Relaxed structures: GaInAsSb

In GaInAsSb, one As atom in 7 was replaced by C or Se. All runs used one cell of 28 atoms, in which the atoms and the lattice relaxed.

C substituting for As in GaInAsSb (R3m), 1 in 7, relaxed in PBE (VASP):
{"group": "R3", "cell": {"a": 11.315, "c": 21.685}, "sites": [["As", "9b", 0.0563, 0.807, 0.7947], ["As", "9b", 0.1399, 0.4187, 0.1317], ["C", "3a", 0, 0, 0.1298], ["Ga", "3a", 0, 0, 0.4948], ["Ga", "9b", 0.0373, 0.8438, 0.158], ["Ga", "9b", 0.1482, 0.4295, 0.4933], ["In", "3a", 0, 0, 0.0261], ["In", "9b", 0.052, 0.8083, 0.672], ["In", "9b", 0.1403, 0.4295, 0.0097], ["Sb", "3a", 0, 0, 0.618], ["Sb", "9b", 0.0444, 0.8111, 0.2821], ["Sb", "9b", 0.1501, 0.4429, 0.6189]]}

Se substituting for As in GaInAsSb (R3m), 1 in 7, relaxed in PBE (VASP):
{"group": "R3", "cell": {"a": 11.716, "c": 21.587}, "sites": [["As", "9b", 0.0455, 0.8101, 0.7957], ["As", "9b", 0.1426, 0.4306, 0.1293], ["Ga", "3a", 0, 0, 0.495], ["Ga", "9b", 0.0504, 0.7991, 0.1625], ["Ga", "9b", 0.1424, 0.4294, 0.4955], ["In", "3a", 0, 0, 0.0027], ["In", "9b", 0.0449, 0.8086, 0.6719], ["In", "9b", 0.1424, 0.428, 0.0056], ["Sb", "3a", 0, 0, 0.6196], ["Sb", "9b", 0.0471, 0.8107, 0.2867], ["Sb", "9b", 0.1421, 0.4262, 0.6207], ["Se", "3a", 0, 0, 0.1293]]}
